Relaxed structures: Zr2V3Cr

In Zr2V3Cr, one V atom in 12 was replaced by Ti, Nb or Ta. All runs used one cell of 24 atoms, in which the atoms and the lattice relaxed.

Zr2V3Cr (R-3m), relaxed in HSEsol:
{"group": "R-3m", "cell": {"a": 5.328, "c": 11.335}, "sites": [["Cr", "3a", 0, 0, 0], ["V", "9d", 0, 0.5, 0.5], ["Zr", "6c", 0, 0, 0.373]]}

Ti substituting for V in Zr2V3Cr (R-3m), 1 in 12, relaxed in r2SCAN:
{"group": "C2/m", "cell": {"a": 9.983, "b": 10.714, "c": 7.343, "beta": 96.75}, "sites": [["Cr", "4h", 0, 0.2518, 0.5], ["Cr", "4i", 0.2434, 0.5, 0.0037], ["Ti", "2a", 0, 0, 0], ["V", "2b", 0, 0.5, 0], ["V", "4f", 0.25, 0.25, 0.5], ["V", "8j", 0.1266, 0.3756, 0.749], ["V", "8j", 0.1276, 0.1261, 0.7445], ["Zr", "4i", 0.1223, 0.5, 0.3743], ["Zr", "4i", 0.1229, 0, 0.3752], ["Zr", "8j", 0.1268, 0.2519, 0.1272]]}

Ti substituting for V in Zr2V3Cr (R-3m), 1 in 12, relaxed in PBEsol:
{"group": "C2/m", "cell": {"a": 9.962, "b": 10.502, "c": 7.267, "beta": 95.51}, "sites": [["Cr", "4h", 0, 0.2515, 0.5], ["Cr", "4i", 0.2441, 0.5, 0.0037], ["Ti", "2a", 0, 0, 0], ["V", "2b", 0, 0.5, 0], ["V", "4f", 0.25, 0.25, 0.5], ["V", "8j", 0.126, 0.3754, 0.7492], ["V", "8j", 0.128, 0.1259, 0.7448], ["Zr", "4i", 0.1224, 0.5, 0.3748], ["Zr", "4i", 0.1233, 0, 0.3755], ["Zr", "8j", 0.1267, 0.2516, 0.1271]]}

Ti substituting for V in Zr2V3Cr (R-3m), 1 in 12, relaxed in r2SCAN+SOC:
{"group": "C2/m", "cell": {"a": 9.976, "b": 10.72, "c": 7.343, "beta": 96.9}, "sites": [["Cr", "4h", 0, 0.2517, 0.5], ["Cr", "4i", 0.2434, 0.5, 0.0036], ["Ti", "2a", 0, 0, 0], ["V", "2b", 0, 0.5, 0], ["V", "4f", 0.25, 0.25, 0.5], ["V", "8j", 0.1266, 0.3756, 0.749], ["V", "8j", 0.1276, 0.1262, 0.7447], ["Zr", "4i", 0.1223, 0.5, 0.3742], ["Zr", "4i", 0.1229, 0, 0.3753], ["Zr", "8j", 0.1268, 0.2519, 0.1272]]}

Ti substituting for V in Zr2V3Cr (R-3m), 1 in 12, relaxed in HSE06:
{"group": "C2/m", "cell": {"a": 9.837, "b": 10.786, "c": 7.328, "beta": 98.13}, "sites": [["Cr", "4h", 0, 0.2519, 0.5], ["Cr", "4i", 0.2437, 0.5, 0.0033], ["Ti", "2a", 0, 0, 0], ["V", "2b", 0, 0.5, 0], ["V", "4f", 0.25, 0.25, 0.5], ["V", "8j", 0.1274, 0.3761, 0.7493], ["V", "8j", 0.1275, 0.127, 0.7442], ["Zr", "4i", 0.1221, 0, 0.375], ["Zr", "4i", 0.1226, 0.5, 0.3738], ["Zr", "8j", 0.1268, 0.252, 0.1272]]}

Ti substituting for V in Zr2V3Cr (R-3m), 1 in 12, relaxed in HSEsol:
{"group": "C2/m", "cell": {"a": 9.764, "b": 10.686, "c": 7.264, "beta": 98.34}, "sites": [["Cr", "4h", 0, 0.2519, 0.5], ["Cr", "4i", 0.2437, 0.5, 0.003], ["Ti", "2a", 0, 0, 0], ["V", "2b", 0, 0.5, 0], ["V", "4f", 0.25, 0.25, 0.5], ["V", "8j", 0.1273, 0.376, 0.7494], ["V", "8j", 0.1275, 0.1269, 0.7443], ["Zr", "4i", 0.1221, 0, 0.3749], ["Zr", "4i", 0.1227, 0.5, 0.3739], ["Zr", "8j", 0.1268, 0.252, 0.127]]}

Nb substituting for V in Zr2V3Cr (R-3m), 1 in 12, relaxed in r2SCAN:
{"group": "C2/m", "cell": {"a": 10.005, "b": 10.726, "c": 7.335, "beta": 95.26}, "sites": [["Cr", "4h", 0, 0.2509, 0.5], ["Cr", "4i", 0.2439, 0.5, 0.998], ["Nb", "2a", 0, 0, 0], ["V", "2b", 0, 0.5, 0], ["V", "4f", 0.25, 0.25, 0.5], ["V", "8j", 0.1243, 0.3754, 0.747], ["V", "8j", 0.1266, 0.1282, 0.7424], ["Zr", "4i", 0.1234, 0.5, 0.3728], ["Zr", "4i", 0.1241, 0, 0.376], ["Zr", "8j", 0.1276, 0.2523, 0.1271]]}

Nb substituting for V in Zr2V3Cr (R-3m), 1 in 12, relaxed in PBEsol:
{"group": "C2/m", "cell": {"a": 10.028, "b": 10.47, "c": 7.246, "beta": 93.14}, "sites": [["Cr", "4h", 0, 0.2509, 0.5], ["Cr", "4i", 0.2436, 0.5, 0.9979], ["Nb", "2a", 0, 0, 0], ["V", "2b", 0, 0.5, 0], ["V", "4f", 0.25, 0.25, 0.5], ["V", "8j", 0.1241, 0.3755, 0.7477], ["V", "8j", 0.1269, 0.1284, 0.742], ["Zr", "4i", 0.1242, 0.5, 0.3735], ["Zr", "4i", 0.1249, 0, 0.3765], ["Zr", "8j", 0.127, 0.2521, 0.1264]]}

Nb substituting for V in Zr2V3Cr (R-3m), 1 in 12, relaxed in r2SCAN+SOC:
{"group": "C2/m", "cell": {"a": 10.0, "b": 10.735, "c": 7.332, "beta": 95.42}, "sites": [["Cr", "4h", 0, 0.2509, 0.5], ["Cr", "4i", 0.2441, 0.5, 0.998], ["Nb", "2a", 0, 0, 0], ["V", "2b", 0, 0.5, 0], ["V", "4f", 0.25, 0.25, 0.5], ["V", "8j", 0.1244, 0.3753, 0.7471], ["V", "8j", 0.1267, 0.1282, 0.7425], ["Zr", "4i", 0.1232, 0.5, 0.3727], ["Zr", "4i", 0.124, 0, 0.376], ["Zr", "8j", 0.1276, 0.2524, 0.1272]]}

Nb substituting for V in Zr2V3Cr (R-3m), 1 in 12, relaxed in HSE06:
{"group": "C2/m", "cell": {"a": 9.885, "b": 10.788, "c": 7.313, "beta": 97.12}, "sites": [["Cr", "4h", 0, 0.2511, 0.5], ["Cr", "4i", 0.2421, 0.5, 0.998], ["Nb", "2a", 0, 0, 0], ["V", "2b", 0, 0.5, 0], ["V", "4f", 0.25, 0.25, 0.5], ["V", "8j", 0.1255, 0.3745, 0.7469], ["V", "8j", 0.1275, 0.1287, 0.7434], ["Zr", "4i", 0.1223, 0.5, 0.3731], ["Zr", "4i", 0.123, 0, 0.3753], ["Zr", "8j", 0.1274, 0.2524, 0.1274]]}

Nb substituting for V in Zr2V3Cr (R-3m), 1 in 12, relaxed in HSEsol:
{"group": "C2/m", "cell": {"a": 9.799, "b": 10.697, "c": 7.253, "beta": 97.08}, "sites": [["Cr", "4h", 0, 0.251, 0.5], ["Cr", "4i", 0.2421, 0.5, 0.9978], ["Nb", "2a", 0, 0, 0], ["V", "2b", 0, 0.5, 0], ["V", "4f", 0.25, 0.25, 0.5], ["V", "8j", 0.1252, 0.3746, 0.7467], ["V", "8j", 0.1274, 0.1286, 0.7433], ["Zr", "4i", 0.1225, 0.5, 0.373], ["Zr", "4i", 0.1232, 0, 0.3754], ["Zr", "8j", 0.1274, 0.2524, 0.1274]]}

Ta substituting for V in Zr2V3Cr (R-3m), 1 in 12, relaxed in r2SCAN:
{"group": "C2/m", "cell": {"a": 10.007, "b": 10.713, "c": 7.35, "beta": 95.62}, "sites": [["Cr", "4h", 0, 0.2509, 0.5], ["Cr", "4i", 0.2429, 0.5, 0.9987], ["Ta", "2a", 0, 0, 0], ["V", "2b", 0, 0.5, 0], ["V", "4f", 0.25, 0.25, 0.5], ["V", "8j", 0.1244, 0.3751, 0.7469], ["V", "8j", 0.1268, 0.1275, 0.7436], ["Zr", "4i", 0.1228, 0.5, 0.3729], ["Zr", "4i", 0.1241, 0, 0.3765], ["Zr", "8j", 0.1274, 0.2516, 0.1272]]}

Ta substituting for V in Zr2V3Cr (R-3m), 1 in 12, relaxed in PBEsol:
{"group": "C2/m", "cell": {"a": 10.025, "b": 10.473, "c": 7.259, "beta": 93.75}, "sites": [["Cr", "4h", 0, 0.251, 0.5], ["Cr", "4i", 0.2432, 0.5, 0.9988], ["Ta", "2a", 0, 0, 0], ["V", "2b", 0, 0.5, 0], ["V", "4f", 0.25, 0.25, 0.5], ["V", "8j", 0.1241, 0.3753, 0.7475], ["V", "8j", 0.1272, 0.1279, 0.7425], ["Zr", "4i", 0.1236, 0.5, 0.3737], ["Zr", "4i", 0.1247, 0, 0.3765], ["Zr", "8j", 0.1269, 0.2516, 0.1264]]}

Ta substituting for V in Zr2V3Cr (R-3m), 1 in 12, relaxed in r2SCAN+SOC:
{"group": "C2/m", "cell": {"a": 10.003, "b": 10.715, "c": 7.349, "beta": 95.75}, "sites": [["Cr", "4h", 0, 0.2508, 0.5], ["Cr", "4i", 0.2432, 0.5, 0.9985], ["Ta", "2a", 0, 0, 0], ["V", "2b", 0, 0.5, 0], ["V", "4f", 0.25, 0.25, 0.5], ["V", "8j", 0.1244, 0.375, 0.747], ["V", "8j", 0.1268, 0.1274, 0.7439], ["Zr", "4i", 0.1227, 0.5, 0.3728], ["Zr", "4i", 0.1242, 0, 0.3767], ["Zr", "8j", 0.1274, 0.2515, 0.1272]]}

Ta substituting for V in Zr2V3Cr (R-3m), 1 in 12, relaxed in HSE06:
{"group": "C2/m", "cell": {"a": 9.891, "b": 10.769, "c": 7.333, "beta": 97.4}, "sites": [["Cr", "4h", 0, 0.251, 0.5], ["Cr", "4i", 0.2417, 0.5, 0.9984], ["Ta", "2a", 0, 0, 0], ["V", "2b", 0, 0.5, 0], ["V", "4f", 0.25, 0.25, 0.5], ["V", "8j", 0.1254, 0.3745, 0.7469], ["V", "8j", 0.1274, 0.1281, 0.7444], ["Zr", "4i", 0.1219, 0.5, 0.3727], ["Zr", "4i", 0.1237, 0, 0.3768], ["Zr", "8j", 0.1273, 0.2518, 0.1276]]}

Ta substituting for V in Zr2V3Cr (R-3m), 1 in 12, relaxed in HSEsol:
{"group": "C2/m", "cell": {"a": 9.802, "b": 10.681, "c": 7.271, "beta": 97.35}, "sites": [["Cr", "4h", 0, 0.2509, 0.5], ["Cr", "4i", 0.2415, 0.5, 0.9983], ["Ta", "2a", 0, 0, 0], ["V", "2b", 0, 0.5, 0], ["V", "4f", 0.25, 0.25, 0.5], ["V", "8j", 0.1252, 0.3745, 0.7468], ["V", "8j", 0.1274, 0.128, 0.7442], ["Zr", "4i", 0.122, 0.5, 0.3727], ["Zr", "4i", 0.1238, 0, 0.3769], ["Zr", "8j", 0.1273, 0.2518, 0.1274]]}
